Hexagonal SrZn2Cu3 from first principles

SrZn2Cu3 was built from SrCu5 (P6/mmm) by replacing 40% of the Cu by Zn in an ordered pattern.

Structure relaxed by PBEsol in a DFT program. Relaxed separately: the machine-learned potential PET-OMAD-S and r2SCAN.

Computing times, on virtual CPUs of a shared Intel Xeon (Granite Rapids) server
Method | k-points | One run
PBEsol | 8×8×9 | 17 s on 1 CPU
r2SCAN | 8×8×9 | 48 s on 1 CPU
PET-OMAD-S | n/a | under 1 s on 1 CPU
One run is the wall time to compute the 6-atom cell from scratch, at fixed geometry with those k-points, plus any analysis of its bands, orbitals and charges, which differs between methods.

The density of states is a broadened average over interpolated bands, and can be 20% or more from the value at the Fermi level itself.

The crystal is hexagonal (P6/mmm). Its primitive cell in JSON:
{"lattice_angstrom": [[-5.3074, 0.0, 0.0], [2.6537, -4.5964, 0.0], [0.0, 0.0, 3.9992]], "species": ["Cu", "Cu", "Cu", "Zn", "Zn", "Sr"], "fractional": [[0.0, 0.5, 0.5], [0.5, 0.0, 0.5], [0.5, 0.5, 0.5], [0.3333, 0.6667, 0.0], [0.6667, 0.3333, 0.0], [0.0, 0.0, 0.0]]}

Property | PBEsol | PET-OMAD-S | r2SCAN
Formation energy (eV/atom) | −0.130 | −0.132 | −0.141
Volume per atom (Å³) | 16.26 | 16.27 | 16.64
Bulk modulus (GPa) | n/a | 78 | n/a
Density of states within 0.4 eV of E_F (states/eV per atom) | 0.39 | n/a | 0.36

It has no band gap in PBEsol.

At 0 K, PBEsol finds no imaginary vibration at the zone centre. Its PBEsol energy of mixing from SrCu5 and SrZn5 in the P6/mmm structure is −23 meV/atom.